Relaxed structures: La3Al2O7

In La3Al2O7, one Al atom in 8 was replaced by In, Sn or Pb. All runs used one cell of 48 atoms, in which the atoms and the lattice relaxed.

La3Al2O7 (I4/mmm), relaxed in r2SCAN:
{"group": "I4/mmm", "cell": {"a": 3.774, "c": 20.2}, "sites": [["Al", "4e", 0, 0, 0.4054], ["La", "2a", 0, 0, 0], ["La", "4e", 0, 0, 0.1862], ["O", "2b", 0, 0, 0.5], ["O", "4e", 0, 0, 0.308], ["O", "8g", 0, 0.5, 0.094]]}

La3Al2O7 (I4/mmm), relaxed in r2SCAN+rVV10:
{"group": "I4/mmm", "cell": {"a": 3.763, "c": 20.151}, "sites": [["Al", "4e", 0, 0, 0.4054], ["La", "2a", 0, 0, 0], ["La", "4e", 0, 0, 0.1863], ["O", "2b", 0, 0, 0.5], ["O", "4e", 0, 0, 0.3079], ["O", "8g", 0, 0.5, 0.094]]}

La3Al2O7 (started in I4/mmm), relaxed in HSE06:
{"group": "Fmmm", "cell": {"a": 5.319, "b": 5.32, "c": 20.126}, "sites": [["Al", "8i", 0, 0, 0.4053], ["La", "4a", 0, 0, 0], ["La", "8i", 0, 0, 0.1865], ["O", "4b", 0, 0, 0.5], ["O", "8i", 0, 0, 0.3077], ["O", "16j", 0.25, 0.25, 0.0941]]}

In substituting for Al in La3Al2O7 (I4/mmm), 1 in 8, relaxed in r2SCAN:
48
Lattice="-7.6484 -0.0014 0.0011 0.0014 7.6484 -0.0011 1.9139 1.9139 -10.1363" pbc="T T T"
La -5.728 1.919 -10.093
La -1.913 1.917 -10.107
O -0.032 3.686 -10.105
O -3.788 3.859 -10.119
La -5.73 5.734 -10.107
O -3.961 7.615 -10.105
O 0.122 7.769 -10.021
O -1.914 3.818 -8.256
O -3.829 5.733 -8.256
O 0.006 5.727 -8.26
O -1.92 7.653 -8.26
O -3.828 1.911 -8.217
O -5.736 3.819 -8.217
Al -3.808 3.839 -8.223
Al -0.018 3.794 -8.212
Al -3.853 7.629 -8.212
Al 0.029 7.676 -8.165
O -0.005 1.916 -8.117
O -5.731 7.642 -8.117
La -1.906 5.741 -6.478
La -1.961 1.909 -6.36
La -5.738 5.686 -6.36
La -5.679 1.968 -6.347
O -3.742 3.905 -6.301
O -0.085 3.849 -6.242
O -3.798 7.562 -6.242
O -0.028 7.619 -6.197
O -2.01 5.636 -4.157
O -1.78 2.036 -3.942
O -5.611 5.867 -3.942
O -5.848 1.799 -3.839
La -3.921 3.726 -3.843
La 0.119 3.801 -3.823
La 0.05 7.697 -3.76
La -3.846 7.766 -3.823
O 0.128 5.735 -2.066
O -1.912 7.775 -2.066
O -3.837 1.917 -1.961
O -5.73 3.81 -1.961
In -1.93 5.717 -2.02
Al -5.751 1.896 -1.879
Al -1.888 1.918 -1.904
Al -5.728 5.759 -1.904
O 0.015 1.911 -1.822
O -5.736 7.662 -1.822
O -1.911 3.695 -1.721
O -3.952 5.736 -1.721
La -3.85 3.797 -0.008

In substituting for Al in La3Al2O7 (I4/mmm), 1 in 8, relaxed in PBEsol:
48
Lattice="-7.6062 -0.0114 0.0036 0.0114 7.6062 -0.0036 1.9092 1.9092 -10.0886" pbc="T T T"
La -5.672 1.923 -10.06
La -1.899 1.914 -10.055
O -0.049 3.603 -10.06
O -3.737 3.858 -10.066
La -5.681 5.695 -10.055
La -1.929 5.666 -10.079
O -3.991 7.546 -10.06
O 0.209 7.804 -9.981
O 0.014 5.701 -8.299
O -1.894 7.608 -8.299
O -3.799 1.9 -8.216
O -5.695 3.796 -8.216
Al -3.792 3.802 -8.155
O -1.896 3.797 -8.16
Al 0.005 3.786 -8.167
O -3.797 5.699 -8.16
Al -3.809 7.599 -8.167
Al 0.033 7.627 -8.145
O -0.001 1.909 -8.006
O -5.686 7.593 -8.006
La -1.879 5.715 -6.434
La -5.694 1.9 -6.312
La -1.9 1.889 -6.33
La -5.706 5.695 -6.33
O -3.784 3.811 -6.21
O -0.003 3.91 -6.204
O -0.082 7.512 -6.198
O -3.684 7.591 -6.204
O -2.047 5.548 -4.14
O -1.838 2.065 -3.929
O -5.53 5.757 -3.929
O -5.749 1.846 -3.837
La -3.87 3.725 -3.794
La 0.098 3.754 -3.797
La -3.841 7.693 -3.797
La 0.086 7.681 -3.792
O 0.136 5.707 -2.134
O -1.888 7.73 -2.134
In -1.903 5.691 -2.01
Al -5.703 1.892 -1.876
O -3.811 1.902 -1.945
Al -1.893 1.9 -1.904
O -5.693 3.783 -1.945
Al -5.695 5.702 -1.904
O 0.017 1.905 -1.828
O -5.69 7.611 -1.828
O -1.901 3.675 -1.657
O -3.919 5.693 -1.657

In substituting for Al in La3Al2O7 (I4/mmm), 1 in 8, relaxed in r2SCAN+rVV10:
48
Lattice="-7.6243 -0.0014 0.001 0.0014 7.6243 -0.001 1.9078 1.9078 -10.1072" pbc="T T T"
La -5.71 1.913 -10.067
La -1.908 1.912 -10.079
O -0.025 3.689 -10.076
O -3.783 3.84 -10.09
La -5.71 5.715 -10.079
O -3.934 7.598 -10.076
O 0.108 7.731 -9.993
O -3.816 1.906 -8.189
O -5.717 3.807 -8.189
Al -3.797 3.826 -8.198
O -1.908 3.806 -8.234
Al -0.016 3.784 -8.188
O -3.817 5.715 -8.234
O 0.007 5.71 -8.227
Al -3.839 7.607 -8.188
O -1.913 7.63 -8.227
O -0.004 1.91 -8.103
O -5.713 7.619 -8.103
Al 0.028 7.651 -8.142
La -1.899 5.724 -6.455
La -1.952 1.9 -6.34
La -5.666 1.957 -6.328
O -3.731 3.892 -6.275
La -5.723 5.671 -6.34
O -0.085 3.827 -6.222
O -3.796 7.538 -6.222
O -0.018 7.605 -6.178
O -2.005 5.618 -4.144
O -1.786 2.026 -3.929
O -5.597 5.837 -3.929
O -5.822 1.801 -3.836
La -3.906 3.717 -3.829
La 0.113 3.792 -3.81
La -3.831 7.736 -3.81
La 0.045 7.668 -3.757
In -1.923 5.7 -2.014
O 0.128 5.718 -2.047
O -1.905 7.751 -2.047
Al -5.732 1.891 -1.876
O -3.825 1.91 -1.949
Al -1.883 1.914 -1.902
O -5.713 3.798 -1.949
Al -5.709 5.74 -1.902
O 0.015 1.906 -1.825
O -5.717 7.638 -1.825
O -1.906 3.685 -1.732
O -3.938 5.717 -1.732
La -3.834 3.789 -0.007

In substituting for Al in La3Al2O7 (I4/mmm), 1 in 8, relaxed in HSE06:
48
Lattice="-7.6344 -0.0042 0.0004 0.0042 7.6344 -0.0004 1.9101 1.9101 -10.1073" pbc="T T T"
La -5.721 1.909 -10.052
La -1.902 1.904 -10.073
O -0.045 3.639 -10.076
O -3.766 3.864 -10.093
La -5.726 5.729 -10.073
O -3.991 7.585 -10.076
O 0.147 7.778 -9.995
O -3.824 1.903 -8.187
O -5.728 3.806 -8.187
Al -3.794 3.836 -8.207
O -1.911 3.806 -8.237
Al -0.027 3.776 -8.189
O -3.824 5.719 -8.237
O 0.004 5.711 -8.247
Al -3.854 7.603 -8.189
O -1.919 7.634 -8.247
O -0.012 1.909 -8.081
O -5.721 7.618 -8.081
Al 0.037 7.667 -8.132
La -1.906 5.724 -6.479
La -1.983 1.908 -6.338
La -5.641 1.989 -6.328
O -3.706 3.924 -6.301
La -5.722 5.647 -6.338
O -0.113 3.844 -6.221
O -3.786 7.517 -6.221
O -0.039 7.591 -6.159
O -2.003 5.627 -4.16
O -1.725 2.041 -3.943
O -5.589 5.906 -3.943
O -5.885 1.745 -3.822
La -3.917 3.713 -3.849
La 0.157 3.808 -3.828
La -3.822 7.787 -3.828
La 0.059 7.689 -3.716
O 0.127 5.724 -2.093
O -1.906 7.757 -2.093
O -3.826 1.917 -1.986
O -5.714 3.805 -1.986
In -1.935 5.695 -2.029
Al -5.742 1.888 -1.874
Al -1.876 1.916 -1.896
Al -5.714 5.754 -1.896
O 0.015 1.907 -1.79
O -5.723 7.645 -1.79
O -1.909 3.687 -1.657
O -3.943 5.721 -1.657
La -3.846 3.784 -0.014

Sn substituting for Al in La3Al2O7 (I4/mmm), 1 in 8, relaxed in r2SCAN:
48
Lattice="-7.6265 -0.0038 0.001 0.0038 7.6265 -0.001 1.9089 1.9089 -10.1647" pbc="T T T"
La -5.688 1.935 -10.116
La -1.923 1.937 -10.118
O -0.018 3.697 -10.147
O -3.792 3.83 -10.136
La -5.686 5.7 -10.118
La -1.943 5.68 -10.146
O -3.926 7.604 -10.147
O 0.127 7.749 -10.119
O 0 5.72 -8.361
O -1.902 7.622 -8.361
O -3.805 1.908 -8.269
O -5.715 3.818 -8.269
O -1.908 3.813 -8.273
O -3.809 5.715 -8.273
O -0.01 1.907 -8.152
Al -3.812 3.811 -8.217
Al 0.003 3.805 -8.243
O -5.715 7.613 -8.152
Al -3.817 7.626 -8.243
Al 0.012 7.635 -8.223
La -1.902 5.721 -6.493
La -1.899 1.899 -6.359
La -5.723 5.724 -6.359
La -5.717 1.906 -6.328
O -3.751 3.872 -6.296
O -0.056 3.938 -6.3
O -0.117 7.506 -6.295
O -3.684 7.567 -6.3
O -1.982 5.641 -4.067
O -1.878 1.983 -3.897
La -3.926 3.696 -3.852
La 0.13 3.71 -3.857
O -5.64 5.744 -3.897
La 0.124 7.747 -3.855
La -3.913 7.752 -3.857
O -5.743 1.88 -3.757
Sn -1.906 5.717 -2.014
O 0.081 5.713 -2.021
O -1.91 7.704 -2.021
Al -5.723 1.9 -1.858
O -3.815 1.908 -1.892
Al -1.901 1.904 -1.914
O -5.715 3.808 -1.892
Al -5.719 5.721 -1.914
O 0.002 1.908 -1.841
O -1.911 3.735 -1.775
O -3.888 5.711 -1.775
O -5.715 7.625 -1.841

Sn substituting for Al in La3Al2O7 (I4/mmm), 1 in 8, relaxed in PBEsol:
48
Lattice="-7.5868 -0.012 0.0011 0.012 7.5868 -0.0011 1.9011 1.9011 -10.1187" pbc="T T T"
La -5.639 1.936 -10.078
La -1.913 1.928 -10.066
O -0.064 3.618 -10.105
O -3.723 3.852 -10.092
La -1.936 5.639 -10.082
La -5.647 5.662 -10.066
O -3.957 7.511 -10.105
O 0.192 7.767 -10.071
O 0.005 5.689 -8.356
O -1.886 7.58 -8.356
O -3.786 1.893 -8.274
O -5.681 3.789 -8.274
Al -3.785 3.79 -8.164
O -1.894 3.792 -8.186
Al 0.003 3.779 -8.199
O -3.783 5.681 -8.186
Al -3.796 7.578 -8.199
Al 0.024 7.599 -8.185
O -0.009 1.896 -8.073
O -5.678 7.566 -8.073
La -1.875 5.699 -6.433
La -5.685 1.89 -6.317
La -1.884 1.872 -6.328
O -0.005 3.919 -6.258
La -5.703 5.691 -6.328
O -0.111 7.464 -6.261
O -3.656 7.57 -6.258
O -3.777 3.798 -6.243
O -2.035 5.539 -4.045
O -1.829 2.041 -3.891
O -5.533 5.745 -3.891
O -5.738 1.836 -3.792
La -3.888 3.687 -3.825
La 0.113 3.702 -3.84
La -3.873 7.688 -3.84
La 0.12 7.695 -3.845
O 0.09 5.687 -2.106
O -1.888 7.665 -2.106
Sn -1.893 5.682 -1.997
Al -5.687 1.887 -1.87
O -3.793 1.895 -1.942
Al -1.891 1.895 -1.913
O -5.68 3.782 -1.942
Al -5.68 5.684 -1.913
O 0.007 1.899 -1.795
O -5.676 7.582 -1.795
O -1.896 3.712 -1.68
O -3.862 5.678 -1.68

Sn substituting for Al in La3Al2O7 (I4/mmm), 1 in 8, relaxed in r2SCAN+rVV10:
48
Lattice="-7.6036 -0.0026 0.0011 0.0026 7.6036 -0.0011 1.903 1.903 -10.1376" pbc="T T T"
La -5.669 1.932 -10.092
La -1.919 1.929 -10.093
O -0.015 3.698 -10.12
O -3.784 3.817 -10.108
La -5.672 5.682 -10.093
La -1.935 5.666 -10.118
O -3.903 7.586 -10.12
O 0.11 7.711 -10.092
O -1.902 3.802 -8.252
O -3.799 5.699 -8.252
O 0.001 5.703 -8.328
O -1.898 7.602 -8.328
O -3.794 1.903 -8.243
O -5.698 3.807 -8.243
Al -3.801 3.8 -8.193
Al 0.003 3.794 -8.22
Al -3.807 7.604 -8.22
Al 0.012 7.613 -8.202
O -0.009 1.902 -8.14
O -5.699 7.592 -8.14
La -1.894 5.707 -6.474
La -5.701 1.9 -6.312
La -1.889 1.892 -6.341
O -3.74 3.861 -6.276
O -0.057 3.915 -6.281
La -5.709 5.712 -6.341
O -3.686 7.544 -6.281
O -0.108 7.493 -6.277
O -1.975 5.626 -4.059
O -1.874 1.977 -3.888
O -5.624 5.727 -3.888
O -5.724 1.877 -3.751
La -3.912 3.689 -3.841
La 0.12 3.697 -3.847
La -3.904 7.721 -3.847
La 0.118 7.719 -3.846
Sn -1.901 5.7 -2.009
O 0.081 5.698 -2.006
O -1.903 7.682 -2.006
Al -5.705 1.896 -1.855
O -3.804 1.903 -1.885
Al -1.896 1.899 -1.91
O -5.698 3.797 -1.885
Al -5.702 5.705 -1.91
O 0.002 1.902 -1.838
O -1.904 3.723 -1.78
O -3.878 5.697 -1.78
O -5.699 7.603 -1.838

Sn substituting for Al in La3Al2O7 (I4/mmm), 1 in 8, relaxed in HSE06:
48
Lattice="-7.6103 -0.012 0.0044 0.012 7.6103 -0.0044 1.9115 1.9115 -10.1374" pbc="T T T"
La -5.661 1.938 -10.091
La -1.907 1.936 -10.085
O -0.048 3.635 -10.119
O -3.74 3.858 -10.109
La -5.662 5.691 -10.085
La -1.935 5.663 -10.114
O -3.963 7.551 -10.119
O 0.195 7.793 -10.096
O 0.006 5.713 -8.387
O -1.886 7.604 -8.387
O -3.788 1.905 -8.283
O -5.693 3.811 -8.283
Al -3.795 3.803 -8.192
O -1.895 3.808 -8.221
Al 0.012 3.799 -8.219
O -3.791 5.703 -8.221
Al -3.799 7.61 -8.219
Al 0.025 7.623 -8.207
O -0.012 1.905 -8.078
O -5.694 7.586 -8.078
La -1.891 5.707 -6.483
La -5.694 1.905 -6.302
La -1.879 1.892 -6.338
O -3.754 3.844 -6.274
O -0.028 3.985 -6.283
La -5.706 5.719 -6.338
O -0.146 7.452 -6.279
O -3.614 7.571 -6.283
O -2.018 5.58 -4.057
O -1.846 2.009 -3.894
O -5.589 5.753 -3.894
La 0.15 7.748 -3.863
La -3.922 3.677 -3.847
La 0.146 3.693 -3.841
La -3.905 7.744 -3.841
O -5.749 1.849 -3.735
O 0.084 5.701 -2.078
O -1.897 7.682 -2.078
Sn -1.899 5.7 -2.014
O -3.802 1.901 -1.921
Al -1.896 1.896 -1.909
O -5.697 3.796 -1.921
Al -5.702 5.702 -1.909
Al -5.706 1.892 -1.847
O 0.003 1.904 -1.802
O -5.694 7.601 -1.802
O -1.905 3.727 -1.705
O -3.872 5.693 -1.705

Pb substituting for Al in La3Al2O7 (I4/mmm), 1 in 8, relaxed in r2SCAN:
48
Lattice="-7.6886 -0.0255 -0.0609 0.0255 7.6886 0.0609 1.8474 1.8474 -10.2426" pbc="T T T"
La -5.816 1.847 -10.255
La -1.971 1.833 -10.23
O -3.997 3.666 -10.24
O 0.007 4.088 -10.157
La -5.83 5.692 -10.23
O -3.576 7.67 -10.157
O -0.198 7.465 -10.087
O -0.043 1.885 -8.35
O -5.778 7.621 -8.35
O -3.909 1.833 -8.291
Al -3.933 3.73 -8.324
O -5.83 3.754 -8.291
O -1.981 3.752 -8.329
Al -0.028 3.816 -8.299
O -3.911 5.682 -8.329
Al -3.847 7.635 -8.299
Al -0.048 7.616 -8.25
O 0.011 5.712 -8.128
O -1.951 7.674 -8.128
La -2.011 5.652 -6.657
La -5.837 1.826 -6.546
La -1.946 1.834 -6.493
La -5.829 5.717 -6.493
O -3.983 3.68 -6.35
O -0.061 3.779 -6.279
O -3.884 7.602 -6.279
O -0.024 7.639 -6.287
O -2.397 5.266 -4.567
O -2.054 1.756 -4.016
O -5.677 1.986 -4.01
O -5.907 5.61 -4.016
La -0.044 3.64 -3.862
La -4.023 7.619 -3.862
La 0.212 7.875 -3.87
La -3.931 3.732 -3.779
Pb -1.708 5.955 -2.378
O -1.933 3.722 -2.077
O -3.941 5.731 -2.077
O 0.022 1.921 -2.02
O -5.742 7.685 -2.02
Al -5.752 1.911 -1.877
O -3.864 1.909 -1.859
Al -1.938 1.936 -1.859
O -5.754 3.799 -1.859
Al -5.727 5.725 -1.859
O 0.256 5.768 -1.314
O -1.895 7.919 -1.314
La -3.749 3.914 -0.071

Pb substituting for Al in La3Al2O7 (I4/mmm), 1 in 8, relaxed in PBEsol:
48
Lattice="-7.6461 -0.0309 -0.0618 0.0309 7.6461 0.0618 1.8369 1.8369 -10.1822" pbc="T T T"
La -5.782 1.834 -10.188
La -1.957 1.812 -10.162
O -3.976 3.639 -10.182
O 0.012 4.091 -10.1
La 1.843 5.689 -10.1
O -3.524 7.627 -10.1
O -0.219 7.397 -10.025
O -0.043 1.872 -8.331
Al -3.898 3.717 -8.278
O -1.968 3.728 -8.295
O -3.887 5.647 -8.295
O -5.743 7.572 -8.331
O -3.887 1.818 -8.222
O -5.798 3.728 -8.222
Al -0.04 3.787 -8.245
Al -3.828 7.575 -8.245
Al -0.037 7.578 -8.187
O 0.016 5.679 -8.032
O -1.936 7.632 -8.032
La -2.007 5.608 -6.602
La -5.784 1.831 -6.523
La -1.96 1.825 -6.444
La -5.79 5.656 -6.444
O -3.929 3.686 -6.31
O -0.09 3.699 -6.221
O -3.916 7.525 -6.221
O 0.042 7.657 -6.217
O -2.384 5.231 -4.523
O -5.685 1.93 -4.055
O -1.99 1.755 -3.995
O -5.86 5.625 -3.995
La -0.033 3.633 -3.835
La -3.914 3.701 -3.786
La -3.982 7.582 -3.835
La 0.203 7.818 -3.834
Pb -1.695 5.921 -2.371
O -1.923 3.71 -2.072
O -3.905 5.692 -2.072
O 0.023 1.906 -2.014
O -5.709 7.639 -2.014
Al -5.727 1.888 -1.873
O -3.844 1.883 -1.887
Al -1.917 1.923 -1.871
O -5.732 3.771 -1.887
Al -5.693 5.698 -1.871
O 0.255 5.742 -1.275
O -1.873 7.87 -1.275
La -3.725 3.89 -0.09

Pb substituting for Al in La3Al2O7 (I4/mmm), 1 in 8, relaxed in r2SCAN+rVV10:
48
Lattice="-7.6641 -0.0255 -0.0586 0.0255 7.6641 0.0586 1.8443 1.8443 -10.2098" pbc="T T T"
La -5.795 1.843 -10.221
La -1.963 1.829 -10.197
O -3.975 3.664 -10.206
La -5.81 5.675 -10.197
O 0.005 4.066 -10.127
O -0.187 7.451 -10.061
O -3.573 7.644 -10.127
O -3.894 1.83 -8.264
O -0.04 1.881 -8.318
O -5.809 3.744 -8.264
Al -3.916 3.723 -8.296
O -1.972 3.743 -8.3
Al -0.028 3.805 -8.273
O -3.896 5.667 -8.3
O -5.757 7.599 -8.318
Al -3.834 7.611 -8.273
Al -0.043 7.596 -8.226
O 0.014 5.696 -8.112
O -1.942 7.652 -8.112
La -1.994 5.644 -6.632
La -5.817 1.822 -6.52
La -1.942 1.832 -6.467
La -5.806 5.697 -6.467
O -3.969 3.669 -6.325
O -0.056 3.774 -6.254
O -3.864 7.583 -6.254
O -0.027 7.611 -6.267
O -2.394 5.245 -4.551
O -2.042 1.757 -3.999
O -5.664 1.974 -4.001
O -5.882 5.596 -3.999
La 0.209 7.848 -3.857
La -0.043 3.638 -3.848
La -3.921 3.718 -3.768
La -4.001 7.596 -3.848
Pb -1.702 5.937 -2.376
O -1.924 3.716 -2.061
O -3.923 5.715 -2.061
O 0.022 1.915 -2.008
O -5.723 7.661 -2.008
Al -5.735 1.904 -1.872
O -3.852 1.902 -1.86
Al -1.931 1.93 -1.858
O -5.737 3.787 -1.86
Al -5.709 5.708 -1.858
O 0.251 5.747 -1.321
O -1.891 7.89 -1.321
La -3.738 3.9 -0.069

Pb substituting for Al in La3Al2O7 (I4/mmm), 1 in 8, relaxed in HSE06:
48
Lattice="-7.6666 -0.029 -0.0637 0.029 7.6666 0.0637 1.8391 1.8391 -10.2215" pbc="T T T"
La -5.801 1.837 -10.233
La -1.966 1.825 -10.208
O -3.999 3.639 -10.222
La -5.813 5.671 -10.208
O 0.011 4.088 -10.134
O -0.205 7.433 -10.061
O -3.55 7.649 -10.134
O -3.901 1.821 -8.272
O -0.043 1.878 -8.328
O -5.816 3.737 -8.272
Al -3.928 3.71 -8.304
O -1.978 3.736 -8.307
Al -0.027 3.806 -8.279
O -3.902 5.66 -8.307
O -5.76 7.594 -8.328
Al -3.832 7.61 -8.279
Al -0.049 7.588 -8.231
O 0.013 5.693 -8.101
O -1.944 7.651 -8.101
La -2.007 5.63 -6.651
La -5.826 1.812 -6.534
La -1.936 1.822 -6.485
La -5.815 5.702 -6.485
O -3.985 3.653 -6.333
O -0.062 3.772 -6.264
O -3.866 7.575 -6.264
O -0.03 7.608 -6.271
O -2.393 5.244 -4.566
O -2.064 1.76 -4.032
O -5.648 1.99 -4.002
O -5.878 5.573 -4.032
La -0.059 3.615 -3.864
La -4.023 7.578 -3.864
La 0.223 7.861 -3.863
La -3.918 3.72 -3.765
Pb -1.692 5.946 -2.384
O -1.93 3.714 -2.081
O -3.923 5.708 -2.081
O 0.02 1.915 -2.03
O -5.723 7.657 -2.03
Al -5.735 1.903 -1.88
O -3.851 1.902 -1.841
Al -1.932 1.928 -1.849
O -5.736 3.787 -1.841
Al -5.71 5.705 -1.849
O 0.255 5.758 -1.288
O -1.88 7.893 -1.288
La -3.731 3.906 -0.085
